Relaxed structures: Y2GeSe

In Y2GeSe, a fraction x of the Se atoms was replaced by S. Every composition used one cell of 12 atoms with 3 of these sites, and the atoms and the lattice relaxed.

Y2GeSe (R-3m), relaxed in r2SCAN (our DFT code):
{"group": "R-3m", "cell": {"a": 4.131, "c": 20.395}, "sites": [["Ge", "3a", 0, 0, 0], ["Se", "3b", 0, 0, 0.5], ["Y", "6c", 0, 0, 0.255]]}

Y2GeSe (R-3m), relaxed in PBEsol (our DFT code):
{"group": "R-3m", "cell": {"a": 4.066, "c": 20.108}, "sites": [["Ge", "3a", 0, 0, 0], ["Se", "3b", 0, 0, 0.5], ["Y", "6c", 0, 0, 0.2534]]}

Y2GeSe (R-3m), relaxed in SOGGA (VASP):
{"group": "R-3m", "cell": {"a": 4.05, "c": 20.043}, "sites": [["Ge", "3a", 0, 0, 0], ["Se", "3b", 0, 0, 0.5], ["Y", "6c", 0, 0, 0.2531]]}

Y2GeSe (R-3m), relaxed in HISS (our DFT code):
{"group": "R-3m", "cell": {"a": 4.133, "c": 20.341}, "sites": [["Ge", "3a", 0, 0, 0], ["Se", "3b", 0, 0, 0.5], ["Y", "6c", 0, 0, 0.2555]]}

Y2GeSe (R-3m), relaxed in HSE06 (our DFT code):
{"group": "R-3m", "cell": {"a": 4.129, "c": 20.339}, "sites": [["Ge", "3a", 0, 0, 0], ["Se", "3b", 0, 0, 0.5], ["Y", "6c", 0, 0, 0.255]]}

Y6Ge3Se2S (C2/m), relaxed in PBEsol (our DFT code):
{"group": "C2/m", "cell": {"a": 7.002, "b": 12.12, "c": 7.049, "beta": 109.34}, "sites": [["Ge", "2b", 0, 0.5, 0], ["Ge", "4g", 0, 0.1689, 0], ["S", "2c", 0, 0, 0.5], ["Se", "4h", 0, 0.3337, 0.5], ["Y", "4i", 0.2419, 0, 0.2421], ["Y", "8j", 0.249, 0.1639, 0.7556]]}

Y6Ge3Se2S (C2/m), relaxed in SOGGA (VASP):
{"group": "C2/m", "cell": {"a": 6.972, "b": 12.068, "c": 7.026, "beta": 109.31}, "sites": [["Ge", "2b", 0, 0.5, 0], ["Ge", "4g", 0, 0.1692, 0], ["S", "2c", 0, 0, 0.5], ["Se", "4h", 0, 0.3338, 0.5], ["Y", "4i", 0.242, 0, 0.243], ["Y", "8j", 0.2485, 0.1638, 0.7543]]}

Y6Ge3Se2S (C2/m), relaxed in HISS (our DFT code):
{"group": "C2/m", "cell": {"a": 7.119, "b": 12.33, "c": 7.129, "beta": 109.45}, "sites": [["Ge", "2b", 0, 0.5, 0], ["Ge", "4g", 0, 0.1682, 0], ["S", "2c", 0, 0, 0.5], ["Se", "4h", 0, 0.3335, 0.5], ["Y", "4i", 0.2404, 0, 0.2359], ["Y", "8j", 0.2482, 0.3358, 0.2373]]}

Y6Ge3Se2S (C2/m), relaxed in HSE06 (our DFT code):
{"group": "C2/m", "cell": {"a": 7.112, "b": 12.319, "c": 7.127, "beta": 109.43}, "sites": [["Ge", "2b", 0, 0.5, 0], ["Ge", "4g", 0, 0.1683, 0], ["S", "2c", 0, 0, 0.5], ["Se", "4h", 0, 0.3336, 0.5], ["Y", "4i", 0.2407, 0, 0.2374], ["Y", "8j", 0.2489, 0.3359, 0.239]]}

Y6Ge3SeS2 (C2/m), relaxed in PBEsol (our DFT code):
{"group": "C2/m", "cell": {"a": 6.955, "b": 12.036, "c": 6.998, "beta": 109.34}, "sites": [["Ge", "2a", 0, 0, 0], ["Ge", "4g", 0, 0.3358, 0], ["S", "4h", 0, 0.167, 0.5], ["Se", "2d", 0, 0.5, 0.5], ["Y", "4i", 0.2443, 0, 0.7505], ["Y", "8j", 0.2462, 0.1695, 0.2468]]}

Y6Ge3SeS2 (C2/m), relaxed in HISS (our DFT code):
{"group": "C2/m", "cell": {"a": 7.078, "b": 12.258, "c": 7.072, "beta": 109.49}, "sites": [["Ge", "2a", 0, 0, 0], ["Ge", "4g", 0, 0.335, 0], ["S", "4h", 0, 0.1668, 0.5], ["Se", "2d", 0, 0.5, 0.5], ["Y", "4i", 0.2478, 0, 0.7587], ["Y", "8j", 0.2441, 0.1692, 0.2397]]}

Y2GeS (R-3m), relaxed in SOGGA (VASP):
{"group": "R-3m", "cell": {"a": 3.964, "c": 19.641}, "sites": [["Ge", "3a", 0, 0, 0], ["S", "3b", 0, 0, 0.5], ["Y", "6c", 0, 0, 0.2489]]}

Y2GeS (started in R-3m), relaxed in HISS (our DFT code):
{"group": "C2/m", "cell": {"a": 7.034, "b": 4.06, "c": 7.015, "beta": 109.51}, "sites": [["Ge", "2a", 0, 0, 0], ["S", "2d", 0, 0.5, 0.5], ["Y", "4i", 0.2479, 0.5, 0.2438]]}
